Relaxed structures: Li3Al2

In strained Li3Al2, one Al atom in 14 was replaced by Fe, Cd or Sn. All runs used one cell of 35 atoms, in which the atoms and the lattice normal to the strained plane relaxed.

Li3Al2 (R-3m), under +1% of biaxial strain in the (0001) plane ({111} on the underlying cubic axes), relaxed in PBEsol (GPAW):
{"group": "R-3m", "cell": {"a": 4.486, "c": 14.088}, "sites": [["Al", "6c", 0, 0, 0.1977], ["Li", "3a", 0, 0, 0], ["Li", "6c", 0, 0, 0.4028]]}

Fe substituting for Al in Li3Al2 (R-3m), under +1% of biaxial strain in the (0001) plane ({111} on the underlying cubic axes), 1 in 14, spin-polarized, relaxed in PBEsol (GPAW):
{"group": "R3", "cell": {"a": 11.869, "c": 14.007}, "sites": [["Al", "3a", 0, 0, 0.1975], ["Al", "9b", 0.0436, 0.2218, 0.8562], ["Al", "9b", 0.0483, 0.2401, 0.4683], ["Al", "9b", 0.1425, 0.7161, 0.8052], ["Al", "9b", 0.1441, 0.7148, 0.1985], ["Fe", "3a", 0, 0, 0.8163], ["Li", "3a", 0, 0, 0.406], ["Li", "3a", 0, 0, 0.6079], ["Li", "3a", 0, 0, 0.9993], ["Li", "9b", 0.0387, 0.2373, 0.261], ["Li", "9b", 0.0463, 0.238, 0.6639], ["Li", "9b", 0.0499, 0.2371, 0.0661], ["Li", "9b", 0.1377, 0.7035, 0.0019], ["Li", "9b", 0.1418, 0.7134, 0.5979], ["Li", "9b", 0.1497, 0.7115, 0.4054]]}

Cd substituting for Al in Li3Al2 (R-3m), under +1% of biaxial strain in the (0001) plane ({111} on the underlying cubic axes), 1 in 14, relaxed in PBEsol (GPAW):
{"group": "R3", "cell": {"a": 11.869, "c": 14.058}, "sites": [["Al", "3a", 0, 0, 0.1977], ["Al", "9b", 0.0462, 0.2375, 0.4693], ["Al", "9b", 0.0486, 0.2416, 0.8636], ["Al", "9b", 0.1423, 0.7128, 0.1978], ["Al", "9b", 0.1429, 0.7136, 0.8025], ["Cd", "3a", 0, 0, 0.8036], ["Li", "3a", 0, 0, 0.0012], ["Li", "3a", 0, 0, 0.4025], ["Li", "3a", 0, 0, 0.5965], ["Li", "9b", 0.0471, 0.2374, 0.0697], ["Li", "9b", 0.0475, 0.2394, 0.6662], ["Li", "9b", 0.0493, 0.2381, 0.2638], ["Li", "9b", 0.1427, 0.7143, 0.4032], ["Li", "9b", 0.1432, 0.7143, 0.5967], ["Li", "9b", 0.1437, 0.7154, 0]]}

Sn substituting for Al in Li3Al2 (R-3m), under +1% of biaxial strain in the (0001) plane ({111} on the underlying cubic axes), 1 in 14, relaxed in PBEsol (GPAW):
{"group": "R3", "cell": {"a": 11.869, "c": 14.147}, "sites": [["Al", "3a", 0, 0, 0.1979], ["Al", "9b", 0.0472, 0.237, 0.4694], ["Al", "9b", 0.0493, 0.246, 0.8682], ["Al", "9b", 0.1423, 0.7143, 0.1963], ["Al", "9b", 0.1434, 0.7138, 0.8014], ["Li", "3a", 0, 0, 0.0014], ["Li", "3a", 0, 0, 0.4017], ["Li", "3a", 0, 0, 0.5949], ["Li", "9b", 0.0472, 0.2383, 0.0709], ["Li", "9b", 0.0483, 0.2403, 0.6674], ["Li", "9b", 0.0529, 0.2378, 0.2656], ["Li", "9b", 0.1381, 0.7158, 0.4005], ["Li", "9b", 0.1424, 0.7145, 0.5965], ["Li", "9b", 0.1461, 0.7195, 0.9991], ["Sn", "3a", 0, 0, 0.7981]]}
